Relaxed structures: ZrNb5CN5

A uniaxial stress strained ZrNb5CN5 along [11-20]. Positive strain is tensile. The atoms and the rest of the lattice relaxed, so that the only stress is the imposed one.

ZrNb5CN5 (P3m1), +1% uniaxial strain along [11-20], relaxed in r2SCAN (VASP):
{"group": "Cm", "cell": {"a": 5.215, "b": 3.051, "c": 16.636, "beta": 90.0}, "sites": [["C", "2a", 0.0002, 0, 0.1618], ["N", "2a", 0.0003, 0, 0.3389], ["N", "2a", 0.4996, 0.5, 0.9967], ["N", "2a", 0.4997, 0.5, 0.8329], ["N", "2a", 0.4998, 0.5, 0.6672], ["N", "2a", 0.5, 0.5, 0.5016], ["Nb", "2a", 0.1655, 0.5, 0.7502], ["Nb", "2a", 0.1664, 0.5, 0.085], ["Nb", "2a", 0.1666, 0.5, 0.4174], ["Nb", "2a", 0.3336, 0, 0.9165], ["Nb", "2a", 0.334, 0, 0.5843], ["Zr", "2a", 0.3342, 0, 0.2473]]}

ZrNb5CN5 (P3m1), +1% uniaxial strain along [11-20], relaxed in PBEsol (VASP):
{"group": "Cm", "cell": {"a": 5.189, "b": 3.035, "c": 16.444, "beta": 90.01}, "sites": [["C", "2a", 0.0002, 0, 0.1614], ["N", "2a", 0.0003, 0, 0.3398], ["N", "2a", 0.4997, 0.5, 0.996], ["N", "2a", 0.4998, 0.5, 0.8327], ["N", "2a", 0.4998, 0.5, 0.6673], ["N", "2a", 0.4999, 0.5, 0.5021], ["Nb", "2a", 0.1655, 0.5, 0.75], ["Nb", "2a", 0.1662, 0.5, 0.084], ["Nb", "2a", 0.1664, 0.5, 0.4181], ["Nb", "2a", 0.3338, 0, 0.916], ["Nb", "2a", 0.3341, 0, 0.5847], ["Zr", "2a", 0.3343, 0, 0.2478]]}

ZrNb5CN5 (P3m1), +2% uniaxial strain along [11-20], relaxed in r2SCAN (VASP):
{"group": "Cm", "cell": {"a": 5.2, "b": 3.081, "c": 16.608, "beta": 90.01}, "sites": [["C", "2a", 0.0005, 0, 0.1619], ["N", "2a", 0.0006, 0, 0.3389], ["N", "2a", 0.4993, 0.5, 0.9967], ["N", "2a", 0.4994, 0.5, 0.833], ["N", "2a", 0.4996, 0.5, 0.6672], ["N", "2a", 0.4999, 0.5, 0.5016], ["Nb", "2a", 0.1648, 0.5, 0.7502], ["Nb", "2a", 0.1664, 0.5, 0.0851], ["Nb", "2a", 0.1666, 0.5, 0.4174], ["Nb", "2a", 0.3337, 0, 0.9166], ["Nb", "2a", 0.3342, 0, 0.5843], ["Zr", "2a", 0.3349, 0, 0.2472]]}

ZrNb5CN5 (P3m1), +2% uniaxial strain along [11-20], relaxed in PBEsol (VASP):
{"group": "Cm", "cell": {"a": 5.175, "b": 3.065, "c": 16.417, "beta": 90.01}, "sites": [["C", "2a", 0.0004, 0, 0.1615], ["N", "2a", 0.0006, 0, 0.3398], ["N", "2a", 0.4994, 0.5, 0.996], ["N", "2a", 0.4995, 0.5, 0.8328], ["N", "2a", 0.4997, 0.5, 0.6673], ["N", "2a", 0.4998, 0.5, 0.5021], ["Nb", "2a", 0.1646, 0.5, 0.7501], ["Nb", "2a", 0.1659, 0.5, 0.0841], ["Nb", "2a", 0.1662, 0.5, 0.418], ["Nb", "2a", 0.3341, 0, 0.916], ["Nb", "2a", 0.3345, 0, 0.5847], ["Zr", "2a", 0.3351, 0, 0.2477]]}

ZrNb5CN5 (P3m1), +3% uniaxial strain along [11-20], relaxed in r2SCAN (VASP):
{"group": "Cm", "cell": {"a": 5.187, "b": 3.111, "c": 16.582, "beta": 90.01}, "sites": [["C", "2a", 0.0008, 0, 0.1619], ["N", "2a", 0.0009, 0, 0.3389], ["N", "2a", 0.4988, 0.5, 0.9967], ["N", "2a", 0.4993, 0.5, 0.833], ["N", "2a", 0.4995, 0.5, 0.6672], ["N", "2a", 0.4997, 0.5, 0.5015], ["Nb", "2a", 0.1645, 0.5, 0.7502], ["Nb", "2a", 0.1664, 0.5, 0.0851], ["Nb", "2a", 0.1668, 0.5, 0.4173], ["Nb", "2a", 0.3335, 0, 0.9166], ["Nb", "2a", 0.3342, 0, 0.5843], ["Zr", "2a", 0.3356, 0, 0.2472]]}

ZrNb5CN5 (P3m1), +3% uniaxial strain along [11-20], relaxed in PBEsol (VASP):
{"group": "Cm", "cell": {"a": 5.16, "b": 3.095, "c": 16.39, "beta": 90.02}, "sites": [["C", "2a", 0.0006, 0, 0.1615], ["N", "2a", 0.001, 0, 0.3398], ["N", "2a", 0.499, 0.5, 0.996], ["N", "2a", 0.4993, 0.5, 0.8328], ["N", "2a", 0.4995, 0.5, 0.6673], ["N", "2a", 0.4997, 0.5, 0.502], ["Nb", "2a", 0.1641, 0.5, 0.7501], ["Nb", "2a", 0.1656, 0.5, 0.0841], ["Nb", "2a", 0.1661, 0.5, 0.4179], ["Nb", "2a", 0.3342, 0, 0.9161], ["Nb", "2a", 0.3347, 0, 0.5847], ["Zr", "2a", 0.3359, 0, 0.2477]]}

ZrNb5CN5 (P3m1), +3% uniaxial strain along [11-20], other dimensions held, relaxed in r2SCAN (VASP):
{"group": "Cm", "cell": {"a": 5.232, "b": 3.111, "c": 16.665, "beta": 90.0}, "sites": [["C", "2a", 0.0007, 0, 0.8381], ["N", "2a", 0.001, 0, 0.6611], ["N", "2a", 0.4989, 0.5, 0.0033], ["N", "2a", 0.4993, 0.5, 0.167], ["N", "2a", 0.4995, 0.5, 0.3328], ["N", "2a", 0.4999, 0.5, 0.4985], ["Nb", "2a", 0.1649, 0.5, 0.2498], ["Nb", "2a", 0.1667, 0.5, 0.9147], ["Nb", "2a", 0.1671, 0.5, 0.5827], ["Nb", "2a", 0.3331, 0, 0.0833], ["Nb", "2a", 0.3339, 0, 0.4157], ["Zr", "2a", 0.335, 0, 0.7529]]}

ZrNb5CN5 (P3m1), +3% uniaxial strain along [11-20], other dimensions held, relaxed in PBEsol (VASP):
{"group": "Cm", "cell": {"a": 5.204, "b": 3.095, "c": 16.473, "beta": 90.0}, "sites": [["C", "2a", 0.0005, 0, 0.8386], ["N", "2a", 0.001, 0, 0.6602], ["N", "2a", 0.499, 0.5, 0.004], ["N", "2a", 0.4994, 0.5, 0.1672], ["N", "2a", 0.4996, 0.5, 0.3327], ["N", "2a", 0.4999, 0.5, 0.498], ["Nb", "2a", 0.1648, 0.5, 0.2499], ["Nb", "2a", 0.1661, 0.5, 0.9157], ["Nb", "2a", 0.1667, 0.5, 0.5821], ["Nb", "2a", 0.3336, 0, 0.0839], ["Nb", "2a", 0.3343, 0, 0.4153], ["Zr", "2a", 0.3352, 0, 0.7524]]}
